Relaxed structures: Hf3ZrMoWN6

One point defect at a time was put into Hf3ZrMoWN6: Zr vacancy; Mo vacancy; Hf vacancy (site 2 of 3). The perfect cell has 48 atoms. Its lattice was held, and the atoms relaxed.

A neutral Zr vacancy in Hf3ZrMoWN6 (R3), 48-atom cell, relaxed in r2SCAN (doubtful: the cell's symmetry or starting geometry may have kept it from a lower structure):
{"group": "R3", "cell": {"a": 10.432, "c": 17.341}, "sites": [["Hf", "3a", 0, 0, 0.3355], ["Hf", "3a", 0, 0, 0.5149], ["Hf", "3a", 0, 0, 0.9965], ["Hf", "9b", 0.0086, 0.5021, 0.3302], ["Hf", "9b", 0.1648, 0.3337, 0.833], ["Hf", "9b", 0.1685, 0.3376, 0.3351], ["Mo", "3a", 0, 0, 0.1679], ["Mo", "9b", 0.1495, 0.813, 0.4993], ["N", "9b", 0.0028, 0.3396, 0.0882], ["N", "9b", 0.0058, 0.6689, 0.9191], ["N", "9b", 0.0058, 0.8333, 0.7502], ["N", "9b", 0.0081, 0.1688, 0.2495], ["N", "9b", 0.1551, 0.4831, 0.2422], ["N", "9b", 0.1642, 0.004, 0.9116], ["N", "9b", 0.1652, 0.1643, 0.4215], ["N", "9b", 0.1674, 0.1635, 0.0815], ["W", "3a", 0, 0, 0.8241], ["W", "9b", 0.0025, 0.5177, 0.8344], ["Zr", "9b", 0.1639, 0.3336, 0.0019]]}

A neutral Zr vacancy in Hf3ZrMoWN6 (R3), 48-atom cell, relaxed in PBEsol (doubtful: the cell's symmetry or starting geometry may have kept it from a lower structure):
{"group": "R3", "cell": {"a": 10.335, "c": 17.335}, "sites": [["Hf", "3a", 0, 0, 0.3357], ["Hf", "3a", 0, 0, 0.5141], ["Hf", "3a", 0, 0, 0.9969], ["Hf", "9b", 0.0074, 0.5023, 0.3308], ["Hf", "9b", 0.1651, 0.3338, 0.8332], ["Hf", "9b", 0.1679, 0.3365, 0.3349], ["Mo", "3a", 0, 0, 0.1674], ["Mo", "9b", 0.1561, 0.8196, 0.4994], ["N", "9b", 0.0002, 0.6701, 0.25], ["N", "9b", 0.0016, 0.3297, 0.4216], ["N", "9b", 0.0036, 0.8314, 0.7513], ["N", "9b", 0.0071, 0.168, 0.2481], ["N", "9b", 0.1532, 0.4822, 0.2432], ["N", "9b", 0.1643, 0.0038, 0.9114], ["N", "9b", 0.1652, 0.1646, 0.4221], ["N", "9b", 0.1659, 0.164, 0.0833], ["W", "3a", 0, 0, 0.8243], ["W", "9b", 0.0023, 0.5114, 0.834], ["Zr", "9b", 0.1655, 0.3337, 0.0013]]}

A neutral Mo vacancy in Hf3ZrMoWN6 (R3), 48-atom cell, relaxed in r2SCAN (doubtful: the cell's symmetry or starting geometry may have kept it from a lower structure):
{"group": "R3", "cell": {"a": 10.432, "c": 17.341}, "sites": [["Hf", "3a", 0, 0, 0.0144], ["Hf", "3a", 0, 0, 0.3061], ["Hf", "3a", 0, 0, 0.4929], ["Hf", "9b", 0.0018, 0.4998, 0.332], ["Hf", "9b", 0.1691, 0.342, 0.834], ["Hf", "9b", 0.1696, 0.3401, 0.3349], ["Mo", "9b", 0.0051, 0.5193, 0.1665], ["N", "9b", 0.0007, 0.8205, 0.0846], ["N", "9b", 0.0027, 0.3292, 0.4227], ["N", "9b", 0.0029, 0.8359, 0.412], ["N", "9b", 0.0033, 0.667, 0.9173], ["N", "9b", 0.0037, 0.8378, 0.7548], ["N", "9b", 0.0117, 0.1829, 0.2501], ["N", "9b", 0.1609, 0.0023, 0.9155], ["N", "9b", 0.1678, 0.4979, 0.2454], ["W", "3a", 0, 0, 0.8394], ["W", "9b", 0.1541, 0.8065, 0.1656], ["Zr", "3a", 0, 0, 0.6676], ["Zr", "9b", 0.0051, 0.4991, 0.669]]}

A neutral Mo vacancy in Hf3ZrMoWN6 (R3), 48-atom cell, relaxed in PBEsol (doubtful: the cell's symmetry or starting geometry may have kept it from a lower structure):
{"group": "R3", "cell": {"a": 10.335, "c": 17.335}, "sites": [["Hf", "3a", 0, 0, 0.0143], ["Hf", "3a", 0, 0, 0.3113], ["Hf", "3a", 0, 0, 0.4947], ["Hf", "9b", 0.0001, 0.5004, 0.3326], ["Hf", "9b", 0.1679, 0.3372, 0.3343], ["Hf", "9b", 0.1686, 0.3424, 0.8339], ["Mo", "9b", 0.0037, 0.5138, 0.1664], ["N", "9b", 0.0007, 0.6655, 0.9154], ["N", "9b", 0.002, 0.3292, 0.422], ["N", "9b", 0.0021, 0.8363, 0.755], ["N", "9b", 0.0029, 0.8357, 0.4138], ["N", "9b", 0.0035, 0.8206, 0.0859], ["N", "9b", 0.0129, 0.1846, 0.2477], ["N", "9b", 0.1615, 0.003, 0.9153], ["N", "9b", 0.1675, 0.499, 0.2465], ["W", "3a", 0, 0, 0.8388], ["W", "9b", 0.1596, 0.8131, 0.1656], ["Zr", "3a", 0, 0, 0.6682], ["Zr", "9b", 0.0022, 0.4984, 0.6677]]}

A neutral Hf vacancy (site 2 of 3) in Hf3ZrMoWN6 (R3), 48-atom cell, relaxed in r2SCAN (doubtful: the cell's symmetry or starting geometry may have kept it from a lower structure):
{"group": "R3", "cell": {"a": 10.432, "c": 17.341}, "sites": [["Hf", "3a", 0, 0, 0.0055], ["Hf", "3a", 0, 0, 0.4827], ["Hf", "9b", 0.0012, 0.5024, 0.3301], ["Hf", "9b", 0.0016, 0.5009, 0.0005], ["Hf", "9b", 0.0029, 0.5036, 0.5004], ["Mo", "3a", 0, 0, 0.173], ["Mo", "9b", 0.1565, 0.3432, 0.4995], ["N", "9b", 0.0027, 0.8345, 0.0866], ["N", "9b", 0.0043, 0.8213, 0.4262], ["N", "9b", 0.0046, 0.163, 0.9203], ["N", "9b", 0.0082, 0.3357, 0.7482], ["N", "9b", 0.0098, 0.6727, 0.2462], ["N", "9b", 0.157, 0.4892, 0.9154], ["N", "9b", 0.1646, 0.1617, 0.7502], ["N", "9b", 0.1651, 0.4961, 0.2435], ["W", "3a", 0, 0, 0.8332], ["W", "9b", 0.0085, 0.4868, 0.8342], ["Zr", "3a", 0, 0, 0.6618], ["Zr", "9b", 0.1708, 0.8237, 0.0026]]}

A neutral Hf vacancy (site 2 of 3) in Hf3ZrMoWN6 (R3), 48-atom cell, relaxed in PBEsol (doubtful: the cell's symmetry or starting geometry may have kept it from a lower structure):
{"group": "R3", "cell": {"a": 10.335, "c": 17.335}, "sites": [["Hf", "3a", 0, 0, 0.0044], ["Hf", "3a", 0, 0, 0.4838], ["Hf", "9b", 0.0003, 0.5008, 0.3312], ["Hf", "9b", 0.0024, 0.5031, 0.5004], ["Hf", "9b", 0.0032, 0.5017, 0.0006], ["Mo", "3a", 0, 0, 0.1734], ["Mo", "9b", 0.1634, 0.3407, 0.4998], ["N", "9b", 0.0006, 0.1773, 0.2473], ["N", "9b", 0.0016, 0.1619, 0.9172], ["N", "9b", 0.0021, 0.8352, 0.0877], ["N", "9b", 0.0029, 0.8196, 0.4243], ["N", "9b", 0.0042, 0.3345, 0.7512], ["N", "9b", 0.0081, 0.671, 0.2464], ["N", "9b", 0.1642, 0.1619, 0.7512], ["N", "9b", 0.1663, 0.4973, 0.2436], ["W", "3a", 0, 0, 0.833], ["W", "9b", 0.0063, 0.4946, 0.8344], ["Zr", "3a", 0, 0, 0.6619], ["Zr", "9b", 0.1698, 0.8273, 0.002]]}
